Cubic Ag2LiRhH6 from first principles

Ag2LiRhH6 was derived from Na2LiRhH6 (Fm-3m) by replacing Na by Ag.

The geometry is from r2SCAN (our DFT code, 500 eV cutoff) under symmetry constraints. Single-point runs followed with the hybrid HSE06 (VASP). Values from PBEsol (VASP) follow a separate relaxation.

Computing times, on virtual CPUs of a shared AMD EPYC server
Method | k-points | One run
r2SCAN (our DFT code) | 6×6×6 | 12 s on 1 CPU
PBEsol (VASP) | 6×6×6 | not given
r2SCAN+D3(BJ)-ATM (our DFT code) | 6×6×6 | 8.5 s on 1 CPU
HSE06 (VASP) | 4×4×4 | not given
HISS (our DFT code) | 4×4×4 | 28 s on 1 CPU
RPA@r2SCAN (VASP) | n/a | not given
PBEsol+DMFT (w2dynamics) | 14×14×14 | not given
One run is the wall time to compute the 10-atom cell from scratch, at fixed geometry with those k-points, plus any analysis of its bands, orbitals and charges, which differs between methods. The RPA's time for a cell covers about twenty starts of its program, on the primitive cell and several k-meshes, which count as one run. DMFT's k-points and times are for primitive cells, which can have fewer atoms, and one run covers its bands and all the iterations of its loop.

A machine-learned potential finds that this structure, once disturbed, distorts and gains at least 49 meV per atom.

The crystal is cubic (Fm-3m). Its primitive cell in extended XYZ format, in Å:
10
Lattice="0 3.52 3.52 3.52 0 3.52 3.52 3.52 0" pbc="T T T"
H 1.877 3.52 3.52
H 5.163 3.52 3.52
H 3.52 1.877 3.52
H 3.52 5.163 3.52
H 3.52 3.52 1.877
H 3.52 3.52 5.163
Li 0 0 0
Ag 1.76 1.76 1.76
Ag 5.28 5.28 5.28
Rh 3.52 3.52 3.52

Li has 6 H at 1.88 Å.

Property | Method and value
Band gap (eV) | r2SCAN gives 2.49, HSE06 gives 3.16, PBEsol gives 1.98
Formation energy (eV/atom) | r2SCAN gives −0.023, PBEsol gives −0.030
Volume per atom (Å³) | r2SCAN gives 8.72, PBEsol gives 8.36
Mean static permittivity | r2SCAN gives 27.2, PBEsol gives 25.4
Bulk modulus (GPa) | PBEsol gives 81
Harmonic-mean electron mass (m_e) | r2SCAN gives 0.827, PBEsol gives 0.743

In r2SCAN the gap is indirect; the valence edge is mainly H s and Ag d. Dynamical mean-field theory (PBEsol+DMFT in w2dynamics; U = 4.5 eV and J = 0.67 eV on Rh d) describes the paramagnet at 600 K. Such results depend on U and J, and a gap is typically 0.6 eV off. The paramagnet is an insulator, whose states are 3% Rh d just below the gap and 23% just above. It has a gap of about 2.0 eV and no large unscreened d moment.

At 0 K, r2SCAN finds it unstable, with imaginary vibration at the zone centre (down to 486i cm⁻¹). The RPA's numerical error is about 5 meV per atom in a crystal with a clear gap and 15 in one without, or at times three times that, so it doesn't resolve smaller differences. In RPA@r2SCAN (VASP), at the r2SCAN geometry, this crystal's formation energy from the elements is 0.049 eV/atom.